Relaxed structures: ZrH

The amount of Hf in ZrH was varied, by putting it in place of one Zr atom in cells of 32, 16 and 8 atoms. In each cell the atoms and the lattice relaxed.

ZrH (P42/mmc), relaxed in r2SCAN (VASP):
{"group": "P4_2/mmc", "cell": {"a": 3.253, "c": 4.96}, "sites": [["H", "2f", 0.5, 0.5, 0.25], ["Zr", "2d", 0, 0.5, 0.5]]}

ZrH (P42/mmc), relaxed in WC (Quantum ESPRESSO):
{"group": "P4_2/mmc", "cell": {"a": 3.2, "c": 4.979}, "sites": [["H", "2f", 0.5, 0.5, 0.25], ["Zr", "2d", 0, 0.5, 0.5]]}

Hf substituting for Zr in ZrH (P42/mmc), 6.25% Hf, relaxed in r2SCAN (VASP):
{"group": "Fmmm", "cell": {"a": 9.927, "b": 12.967, "c": 12.978}, "sites": [["H", "16n", 0.1227, 0, 0.3762], ["H", "16n", 0.1252, 0, 0.1249], ["H", "32p", 0.125, 0.2496, 0.125], ["Hf", "4b", 0, 0, 0.5], ["Zr", "4a", 0, 0, 0], ["Zr", "8c", 0, 0.25, 0.25], ["Zr", "8h", 0, 0.2494, 0.5], ["Zr", "8i", 0, 0, 0.25], ["Zr", "32p", 0.249, 0.1248, 0.3756]]}

Hf substituting for Zr in ZrH (P42/mmc), 6.25% Hf, relaxed in PBEsol (VASP):
{"group": "Fmmm", "cell": {"a": 9.963, "b": 12.756, "c": 12.759}, "sites": [["H", "16n", 0.1231, 0, 0.3758], ["H", "16n", 0.1253, 0, 0.1249], ["H", "32p", 0.1251, 0.2495, 0.125], ["Hf", "4b", 0, 0, 0.5], ["Zr", "4a", 0, 0, 0], ["Zr", "8c", 0, 0.25, 0.25], ["Zr", "8h", 0, 0.2496, 0.5], ["Zr", "8i", 0, 0, 0.2498], ["Zr", "32p", 0.249, 0.1248, 0.3756]]}

Hf substituting for Zr in ZrH (P42/mmc), 12.5% Hf, relaxed in r2SCAN (VASP):
{"group": "Immm", "cell": {"a": 6.484, "b": 6.492, "c": 9.889}, "sites": [["H", "8l", 0, 0.2473, 0.1232], ["H", "8l", 0, 0.25, 0.3752], ["Hf", "2a", 0, 0, 0], ["Zr", "2b", 0, 0.5, 0.5], ["Zr", "2c", 0, 0, 0.5], ["Zr", "2d", 0, 0.5, 0], ["Zr", "8k", 0.25, 0.25, 0.25]]}

Hf substituting for Zr in ZrH (P42/mmc), 12.5% Hf, relaxed in PBEsol (VASP):
{"group": "Immm", "cell": {"a": 6.377, "b": 6.382, "c": 9.934}, "sites": [["H", "8l", 0, 0.2499, 0.1249], ["H", "8l", 0, 0.252, 0.3763], ["Hf", "2b", 0, 0.5, 0.5], ["Zr", "2a", 0, 0, 0], ["Zr", "2c", 0, 0, 0.5], ["Zr", "2d", 0, 0.5, 0], ["Zr", "8k", 0.25, 0.25, 0.25]]}

Hf substituting for Zr in ZrH (P42/mmc), 25% Hf, relaxed in r2SCAN (VASP):
{"group": "Fmmm", "cell": {"a": 6.466, "b": 6.488, "c": 9.845}, "sites": [["H", "16m", 0, 0.2476, 0.377], ["Hf", "4b", 0, 0, 0.5], ["Zr", "4a", 0, 0, 0], ["Zr", "8f", 0.25, 0.25, 0.25]]}

Hf substituting for Zr in ZrH (P42/mmc), 25% Hf, relaxed in PBEsol (VASP):
{"group": "Fmmm", "cell": {"a": 6.37, "b": 6.384, "c": 9.879}, "sites": [["H", "16m", 0, 0.2483, 0.3766], ["Hf", "4b", 0, 0, 0.5], ["Zr", "4a", 0, 0, 0], ["Zr", "8f", 0.25, 0.25, 0.25]]}

Hf substituting for Zr in ZrH (P42/mmc), 25% Hf, relaxed in WC (Quantum ESPRESSO):
{"group": "Fmmm", "cell": {"a": 6.379, "b": 6.395, "c": 9.883}, "sites": [["H", "16m", 0, 0.2486, 0.3764], ["Hf", "4b", 0, 0, 0.5], ["Zr", "4a", 0, 0, 0], ["Zr", "8f", 0.25, 0.25, 0.25]]}
